LaIrSi2 (Cmcm)

LaIrSi2 was derived from LaIrGe2 (Cmcm) by replacing Ge by Ga, then replacing Ga by Si.

Method
Our DFT code relaxed the cell in r2SCAN, with our DFT code's soft PAW datasets, plane waves to 500 eV, Gaussian smearing of 0.1 eV. That geometry also served for the hybrid HSE06 (our DFT code) and the hybrid HISS (our DFT code). A copy was also relaxed with PBEsol (our DFT code).

Computing times, on virtual CPUs of a shared AMD EPYC server
Method | k-points | One run
r2SCAN (our DFT code) | 8×8×8 | 95 s on 1 CPU
r2SCAN (VASP) | 8×8×8 | not given
PBEsol (our DFT code) | 8×8×8 | 58 s on 1 CPU
r2SCAN+rVV10+SOC (our DFT code) | 8×8×8 | 2.2 min on 2 CPUs
TM (VASP) | 8×8×8 | not given
HSE06 (our DFT code) | 7×7×7 | 1.8 min on 6 CPUs
HISS (our DFT code) | 7×7×7 | 1.9 min on 6 CPUs
One run is the wall time to compute the 8-atom cell from scratch, at fixed geometry with those k-points, plus any analysis of its bands, orbitals and charges, which differs between methods.

HSE06 tends to make a metal's bands too wide and its moments too large, so a GGA is often nearer to measurement. HISS tends to make a metal's bands too wide and its moments too large, so a GGA is often nearer to measurement. HISS is a doubly range-separated hybrid on PBE, with exact exchange only at middle range. The density of states is a broadened average over interpolated bands, and can be 20% or more from the value at the Fermi level itself.

Structure
The crystal is orthorhombic (Cmcm). Its primitive cell in extended XYZ format, in Å:
8
Lattice="4.3452 0 0 0 0 4.2322 2.1726 -8.4761 0" pbc="T T T"
Si 2.173 -0.686 3.174
Si 4.345 -7.79 1.058
Si 4.345 -4.233 3.174
Si 2.173 -4.243 1.058
La 2.173 -6.669 3.174
La 4.345 -1.807 1.058
Ir 2.173 -3.049 3.174
Ir 4.345 -5.427 1.058

Properties
Property | Method and value
Formation energy (eV/atom) | r2SCAN gives −1.011, PBEsol gives −0.980
Volume per atom (Å³) | r2SCAN gives 19.48, PBEsol gives 19.00
Bulk modulus (GPa) | PBEsol gives 133
Density of states at E_F (states/eV per atom) | r2SCAN gives 0.49, HSE06 gives 0.40, PBEsol gives 0.55, HISS gives 0.37
Shear modulus (GPa) | PBEsol gives 54
Debye temperature from elasticity (K) | PBEsol gives 315
Highest phonon at Γ (cm⁻¹) | PBEsol gives 390

It has no band gap in r2SCAN. It has none in HSE06 or HISS either. The machine-learned potential SevenNet-l3i5 has no result, as it relaxes the parent to another structure.

Stability
At 0 K, PBEsol finds no imaginary vibration at the zone centre.